Relaxed structures: AgCuS

Biaxial strain was applied to AgCuS in the (100) plane. Positive strain is tensile. The atoms and the rest of the lattice relaxed, so that the only stress is the imposed one.

AgCuS (Cmcm), +0.75% biaxial strain in the (100) plane, relaxed in PBEsol (Quantum ESPRESSO) (doubtful):
{"group": "Cmcm", "cell": {"a": 3.869, "b": 6.764, "c": 8.107}, "sites": [["Ag", "4a", 0, 0, 0], ["Cu", "4c", 0, 0.4725, 0.25], ["S", "4c", 0, 0.1944, 0.75]]}

AgCuS (Cmcm), +1.5% biaxial strain in the (100) plane, relaxed in PBEsol (Quantum ESPRESSO) (doubtful):
{"group": "Cmcm", "cell": {"a": 3.845, "b": 6.815, "c": 8.168}, "sites": [["Ag", "4a", 0, 0, 0], ["Cu", "4c", 0, 0.4802, 0.25], ["S", "4c", 0, 0.1895, 0.75]]}

AgCuS (Cmcm), +2.25% biaxial strain in the (100) plane, relaxed in PBEsol (Quantum ESPRESSO) (doubtful):
{"group": "Cmcm", "cell": {"a": 3.818, "b": 6.865, "c": 8.228}, "sites": [["Ag", "4a", 0, 0, 0], ["Cu", "4c", 0, 0.4874, 0.25], ["S", "4c", 0, 0.1851, 0.75]]}

AgCuS (Cmcm), +2.25% biaxial strain in the (100) plane, other dimensions held, relaxed in PBEsol (Quantum ESPRESSO) (doubtful):
{"group": "Cmcm", "cell": {"a": 3.899, "b": 6.865, "c": 8.228}, "sites": [["Ag", "4a", 0, 0, 0], ["Cu", "4c", 0, 0.4843, 0.25], ["S", "4c", 0, 0.1836, 0.75]]}
